Relaxed structures: CuInTe2

In CuInTe2, one Cu atom in 8 was replaced by Mg or Cd. All runs used one cell of 32 atoms, in which the atoms and the lattice relaxed.

CuInTe2 (Pmn21), relaxed in r2SCAN+D3(BJ)-ATM:
{"group": "Pmn2_1", "cell": {"a": 4.4, "b": 8.821, "c": 6.186}, "sites": [["Cu", "2a", 0, 0.8909, 0.9999], ["In", "2a", 0, 0.3543, 0.9659], ["Te", "2a", 0, 0.1004, 0.7112], ["Te", "2a", 0, 0.6452, 0.762]]}

Mg substituting for Cu in CuInTe2 (Pmn21), 1 in 8, relaxed in r2SCAN:
32
Lattice="-8.9344 -0.0004 -6.2639 8.9344 -0.0004 -6.2639 0 -8.9303 -6.2645" pbc="T T T"
Te 0 -5.784 -13.997
In 0 -3.216 -12.694
Cu -4.397 -7.965 -12.562
Cu 4.397 -7.965 -12.562
Cu 0 -7.972 -12.535
Te -2.211 -8.059 -11.215
Te 2.211 -8.059 -11.215
Te -6.548 -8.027 -11.108
Te 6.548 -8.027 -11.108
Te -2.246 -3.147 -10.888
Te 2.246 -3.147 -10.888
In -2.3 -5.769 -9.659
In 2.3 -5.769 -9.659
In -6.703 -5.711 -9.563
In 6.703 -5.711 -9.563
Cu -2.241 -1.012 -9.354
Cu 2.241 -1.012 -9.354
Te -4.474 -0.912 -8.069
Te 0 -0.887 -8.087
Te 4.474 -0.912 -8.069
Te 0 -5.598 -7.881
Te -4.473 -5.767 -7.742
Te 4.473 -5.767 -7.742
In -4.485 -3.169 -6.481
In 4.485 -3.169 -6.481
In 0 -3.087 -6.42
Mg 0 -7.958 -6.261
Te -2.266 -3.152 -4.644
Te 2.266 -3.152 -4.644
Cu -2.276 -0.986 -3.164
Cu 2.276 -0.986 -3.164
Te 0 -1.044 -1.91

Mg substituting for Cu in CuInTe2 (Pmn21), 1 in 8, relaxed in PBEsol:
32
Lattice="-8.858 -0.0013 -6.2125 8.858 -0.0013 -6.2125 0 -8.8486 -6.2143" pbc="T T T"
Te 0 -5.758 -13.875
In 0 -3.193 -12.594
Cu -4.353 -7.896 -12.46
Cu 4.353 -7.896 -12.46
Cu 0 -7.9 -12.434
Te -2.187 -8.001 -11.136
Te 2.187 -8.001 -11.136
Te -6.467 -7.971 -11.018
Te 6.467 -7.971 -11.018
Te -2.226 -3.096 -10.785
Te 2.226 -3.096 -10.785
In -2.283 -5.712 -9.585
In 2.283 -5.712 -9.585
In -6.646 -5.651 -9.491
In 6.646 -5.651 -9.491
Cu -2.222 -1.003 -9.273
Cu 2.222 -1.003 -9.273
Te -4.434 -0.89 -8.012
Te 0 -0.861 -8.034
Te 4.434 -0.89 -8.012
Te 0 -5.556 -7.815
Te -4.436 -5.741 -7.67
Te 4.436 -5.741 -7.67
In -4.45 -3.15 -6.432
In 4.45 -3.15 -6.432
In 0 -3.061 -6.37
Mg 0 -7.897 -6.195
Te -2.25 -3.097 -4.595
Te 2.25 -3.097 -4.595
Cu -2.257 -0.971 -3.132
Cu 2.257 -0.971 -3.132
Te 0 -1.03 -1.92

Mg substituting for Cu in CuInTe2 (Pmn21), 1 in 8, relaxed in HSE06:
32
Lattice="-9.0506 -0.0017 -6.2704 9.0506 -0.0017 -6.2704 0 -8.8967 -6.2729" pbc="T T T"
Te 0 -5.729 -14.072
In 0 -3.214 -12.703
Cu -4.461 -7.918 -12.56
Cu 4.461 -7.918 -12.56
Cu 0 -7.924 -12.525
Te -2.245 -7.993 -11.214
Te 2.245 -7.993 -11.214
Te -6.655 -7.971 -11.122
Te 6.655 -7.971 -11.122
Te -2.274 -3.185 -10.948
Te 2.274 -3.185 -10.948
In -6.784 -5.691 -9.565
In -2.317 -5.747 -9.648
In 2.317 -5.747 -9.648
In 6.784 -5.691 -9.565
Cu -2.264 -1.025 -9.345
Cu 2.264 -1.025 -9.345
Te -4.526 -0.928 -8.066
Te 0 -0.906 -8.077
Te 4.526 -0.928 -8.066
Te 0 -5.57 -7.913
Te -4.525 -5.706 -7.803
Te 4.525 -5.706 -7.803
In -4.534 -3.156 -6.478
In 4.534 -3.156 -6.478
In 0 -3.085 -6.42
Mg 0 -7.926 -6.255
Te -2.287 -3.184 -4.684
Te 2.287 -3.184 -4.684
Cu -2.308 -0.99 -3.142
Cu 2.308 -0.99 -3.142
Te 0 -1.053 -1.888

Cd substituting for Cu in CuInTe2 (Pmn21), 1 in 8, relaxed in r2SCAN:
32
Lattice="-8.939 0.0011 -6.2702 8.939 0.0011 -6.2702 0 -8.9363 -6.2686" pbc="T T T"
Te 0 -5.79 -14.016
In 0 -3.221 -12.713
Cu -4.388 -7.964 -12.581
Cu 4.388 -7.964 -12.581
Cu 0 -7.973 -12.546
Te -2.209 -8.057 -11.222
Te 2.209 -8.057 -11.222
Te -6.509 -8.037 -11.093
Te 6.509 -8.037 -11.093
Te -2.245 -3.142 -10.904
Te 2.245 -3.142 -10.904
In -2.292 -5.763 -9.667
In 2.292 -5.763 -9.667
In -6.701 -5.707 -9.569
In 6.701 -5.707 -9.569
Cu -2.246 -1.015 -9.355
Cu 2.246 -1.015 -9.355
Te -4.48 -0.913 -8.075
Te 0 -0.879 -8.097
Te 4.48 -0.913 -8.075
Te 0 -5.59 -7.894
Te -4.467 -5.764 -7.75
Te 4.467 -5.764 -7.75
In -4.486 -3.169 -6.485
In 4.486 -3.169 -6.485
In 0 -3.087 -6.442
Cd 0 -7.998 -6.219
Te -2.261 -3.153 -4.656
Te 2.261 -3.153 -4.656
Cu -2.279 -0.989 -3.173
Cu 2.279 -0.989 -3.173
Te 0 -1.068 -1.938

Cd substituting for Cu in CuInTe2 (Pmn21), 1 in 8, relaxed in PBEsol:
32
Lattice="-8.8544 0.0001 -6.218 8.8544 0.0001 -6.218 0 -8.8538 -6.2179" pbc="T T T"
Te 0 -5.764 -13.888
In 0 -3.195 -12.611
Cu -4.35 -7.894 -12.475
Cu 4.35 -7.894 -12.475
Cu 0 -7.905 -12.441
Te -2.188 -8 -11.142
Te 2.188 -8 -11.142
Te -6.443 -7.98 -11.009
Te 6.443 -7.98 -11.009
Te -2.224 -3.092 -10.799
Te 2.224 -3.092 -10.799
In -2.274 -5.706 -9.593
In 2.274 -5.706 -9.593
In -6.641 -5.651 -9.495
In 6.641 -5.651 -9.495
Cu -2.224 -1.006 -9.275
Cu 2.224 -1.006 -9.275
Te -4.437 -0.888 -8.018
Te 0 -0.856 -8.04
Te 4.437 -0.888 -8.018
Te 0 -5.554 -7.824
Te -4.426 -5.739 -7.677
Te 4.426 -5.739 -7.677
In -4.445 -3.15 -6.437
In 0 -3.063 -6.387
In 4.445 -3.15 -6.437
Cd 0 -7.92 -6.174
Te -2.243 -3.1 -4.602
Te 2.243 -3.1 -4.602
Cu -2.257 -0.974 -3.141
Cu 2.257 -0.974 -3.141
Te 0 -1.043 -1.938

Cd substituting for Cu in CuInTe2 (Pmn21), 1 in 8, relaxed in r2SCAN+D3(BJ)-ATM:
32
Lattice="-8.8957 0.0008 -6.2382 8.8957 0.0008 -6.2382 0 -8.8951 -6.2371" pbc="T T T"
Te 0 -5.765 -13.941
In 0 -3.204 -12.648
Cu -4.367 -7.924 -12.518
Cu 0 -7.935 -12.482
Cu 4.367 -7.924 -12.518
Te -2.197 -8.025 -11.167
Te 2.197 -8.025 -11.167
Te -6.475 -8.004 -11.039
Te 6.475 -8.004 -11.039
Te -2.234 -3.127 -10.845
Te 2.234 -3.127 -10.845
In -2.281 -5.739 -9.62
In 2.281 -5.739 -9.62
In -6.671 -5.681 -9.523
In 6.671 -5.681 -9.523
Cu -2.235 -1.014 -9.307
Cu 2.235 -1.014 -9.307
Te 0 -0.87 -8.06
Te -4.459 -0.905 -8.035
Te 4.459 -0.905 -8.035
Te 0 -5.565 -7.852
Te -4.446 -5.739 -7.709
Te 4.446 -5.739 -7.709
In -4.466 -3.155 -6.454
In 4.466 -3.155 -6.454
In 0 -3.07 -6.408
Cd 0 -7.958 -6.187
Te -2.252 -3.137 -4.63
Te 2.252 -3.137 -4.63
Cu -2.267 -0.986 -3.155
Cu 2.267 -0.986 -3.155
Te 0 -1.059 -1.929

Cd substituting for Cu in CuInTe2 (Pmn21), 1 in 8, relaxed in HSE06:
32
Lattice="-9.0462 -0.0068 -6.2814 9.0462 -0.0068 -6.2814 0 -8.9157 -6.291" pbc="T T T"
Te 0 -5.751 -14.105
In 0 -3.238 -12.733
Cu -4.45 -7.936 -12.602
Cu 0 -7.945 -12.554
Cu 4.45 -7.936 -12.602
Te -2.243 -8.011 -11.238
Te 2.243 -8.011 -11.238
Te -6.614 -7.999 -11.124
Te 6.614 -7.999 -11.124
Te -2.271 -3.19 -10.971
Te 2.271 -3.19 -10.971
In -2.309 -5.757 -9.676
In 2.309 -5.757 -9.676
In -6.777 -5.705 -9.587
In 6.777 -5.705 -9.587
Cu -2.265 -1.04 -9.352
Cu 2.265 -1.04 -9.352
Te -4.527 -0.94 -8.076
Te 0 -0.908 -8.088
Te 4.527 -0.94 -8.076
Te 0 -5.566 -7.944
Te -4.516 -5.71 -7.821
Te 4.516 -5.71 -7.821
In -4.532 -3.167 -6.486
In 4.532 -3.167 -6.486
In 0 -3.096 -6.445
Cd 0 -7.971 -6.242
Te -2.282 -3.19 -4.698
Te 2.282 -3.19 -4.698
Cu -2.311 -0.998 -3.156
Cu 2.311 -0.998 -3.156
Te 0 -1.083 -1.918
